Crystal record: WMo2CrC4 (Imm2)

This crystal was built from WMo2CrC4 (Amm2; itself made from MoC by substitution) by rearranging the Mo and W atoms into a pattern of space group Imm2.

We optimised the atoms and lattice with plane-wave r2SCAN in VASP, keeping the symmetry. For comparison we relaxed it with PBEsol (VASP) and the machine-learned potential MACE-MPA-0.

Computing times, on virtual CPUs of a shared Intel Xeon server
Method | k-points | One run
r2SCAN (VASP) | 6×6×6 | not given
r2SCAN (GPAW) | 6×6×6 | 5.5 min on 8 CPUs
PBEsol (VASP) | 6×6×6 | not given
SCAN+rVV10 (VASP) | 6×6×6 | not given
MACE-MPA-0 | n/a | under 1 s on 1 CPU
One run is the wall time to compute the 16-atom cell from scratch, at fixed geometry with those k-points, plus any analysis of its bands, orbitals and charges, which differs between methods.

The properties listed below are for a state with no moment on Cr. The formation energy's elemental references include diamond-cubic C. The density of states is a broadened average over interpolated bands, and can be 20% or more from the value at the Fermi level itself. The k-mesh alone can make changes of about 3% in the density of states, so its trend here is hardly resolved.

The crystal is orthorhombic (Imm2). Its primitive cell in extended XYZ format, in Å:
16
Lattice="0 5.5567 0 5.7578 0 0 -2.8789 2.7784 -4.9629" pbc="T T T"
C 2.879 1.407 -1.631
C 0 1.407 -1.631
C 1.439 6.903 -4.163
C -1.439 6.899 -4.165
C 2.879 4.149 -1.631
C 0 4.149 -1.631
C 1.439 4.21 -4.163
C -1.439 4.215 -4.165
Cr 0.002 5.557 -4.955
Cr 2.877 5.557 -4.955
Mo -2.877 2.778 -4.962
Mo -0.001 2.778 -4.962
Mo 4.318 2.778 -2.468
Mo 1.439 5.557 -2.5
W 1.439 2.778 -2.46
W -1.439 5.557 -2.497

At 0 K, MACE-MPA-0 finds no imaginary vibration at the zone centre.

Property | r2SCAN | PBEsol | MACE-MPA-0
Formation energy (eV/atom) | −0.092 | −0.155 | −0.042
Volume per atom (Å³) | 9.92 | 9.74 | 9.89
Bulk modulus (GPa) | n/a | n/a | 368
Density of states within 0.4 eV of E_F (states/eV per atom) | 0.25 | 0.26 | n/a

It has no band gap in r2SCAN, and the states at the Fermi level are mainly Cr d and Mo d.